Relaxed structures: MgZn5O6

Biaxial strain was applied to MgZn5O6 in the (001) plane. Positive strain is tensile. Indices refer to the conventional cell of the ordered crystal (Cm). On the hexagonal axes of the simpler crystal in which Mg and Zn aren't told apart, (001) is of the type {10-11}. The atoms and the rest of the lattice relaxed, so that the only stress is the imposed one.

MgZn5O6 (Cm), -0.75% biaxial strain in the (001) plane, relaxed in PBE (VASP):
{"group": "Cm", "cell": {"a": 11.905, "b": 3.269, "c": 7.82, "beta": 104.4}, "sites": [["Mg", "2a", 0.2783, 0.5, 0.553], ["O", "2a", 0.0954, 0.5, 0.0716], ["O", "2a", 0.1535, 0.5, 0.6817], ["O", "2a", 0.2617, 0, 0.4071], ["O", "2a", 0.318, 0, 0.0164], ["O", "2a", 0.4274, 0.5, 0.7362], ["O", "2a", 0.484, 0.5, 0.3513], ["Zn", "2a", 0.056, 0, 0.6125], ["Zn", "2a", 0.1114, 0, 0.2234], ["Zn", "2a", 0.2215, 0.5, 0.9424], ["Zn", "2a", 0.3871, 0, 0.2766], ["Zn", "2a", 0.445, 0, 0.8884]]}

MgZn5O6 (Cm), -1.5% biaxial strain in the (001) plane, relaxed in PBE (VASP):
{"group": "Cm", "cell": {"a": 11.815, "b": 3.245, "c": 7.878, "beta": 104.23}, "sites": [["Mg", "2a", 0.2784, 0.5, 0.553], ["O", "2a", 0.0951, 0.5, 0.0713], ["O", "2a", 0.1542, 0.5, 0.683], ["O", "2a", 0.2614, 0, 0.4069], ["O", "2a", 0.3186, 0, 0.0178], ["O", "2a", 0.4271, 0.5, 0.7358], ["O", "2a", 0.4845, 0.5, 0.3527], ["Zn", "2a", 0.0557, 0, 0.6115], ["Zn", "2a", 0.1115, 0, 0.2233], ["Zn", "2a", 0.2211, 0.5, 0.9414], ["Zn", "2a", 0.3867, 0, 0.2757], ["Zn", "2a", 0.445, 0, 0.8883]]}

MgZn5O6 (Cm), -2.25% biaxial strain in the (001) plane, relaxed in PBE (VASP):
{"group": "Cm", "cell": {"a": 11.725, "b": 3.22, "c": 7.934, "beta": 104.06}, "sites": [["Mg", "2a", 0.2785, 0.5, 0.553], ["O", "2a", 0.0948, 0.5, 0.0711], ["O", "2a", 0.1548, 0.5, 0.6842], ["O", "2a", 0.2611, 0, 0.4068], ["O", "2a", 0.3192, 0, 0.0191], ["O", "2a", 0.4269, 0.5, 0.7356], ["O", "2a", 0.485, 0.5, 0.3539], ["Zn", "2a", 0.0553, 0, 0.6104], ["Zn", "2a", 0.1116, 0, 0.2232], ["Zn", "2a", 0.2207, 0.5, 0.9404], ["Zn", "2a", 0.3862, 0, 0.2747], ["Zn", "2a", 0.4451, 0, 0.8883]]}

MgZn5O6 (Cm), -2.25% biaxial strain in the (001) plane, other dimensions held, relaxed in PBE (VASP):
{"group": "Cm", "cell": {"a": 11.725, "b": 3.22, "c": 7.75, "beta": 104.26}, "sites": [["Mg", "2a", 0.2785, 0.5, 0.5529], ["O", "2a", 0.0951, 0.5, 0.0714], ["O", "2a", 0.1541, 0.5, 0.6822], ["O", "2a", 0.2614, 0, 0.4073], ["O", "2a", 0.3183, 0, 0.0172], ["O", "2a", 0.4271, 0.5, 0.7358], ["O", "2a", 0.4842, 0.5, 0.3522], ["Zn", "2a", 0.0561, 0, 0.6121], ["Zn", "2a", 0.1114, 0, 0.2234], ["Zn", "2a", 0.2213, 0.5, 0.9418], ["Zn", "2a", 0.3869, 0, 0.2762], ["Zn", "2a", 0.445, 0, 0.8882]]}
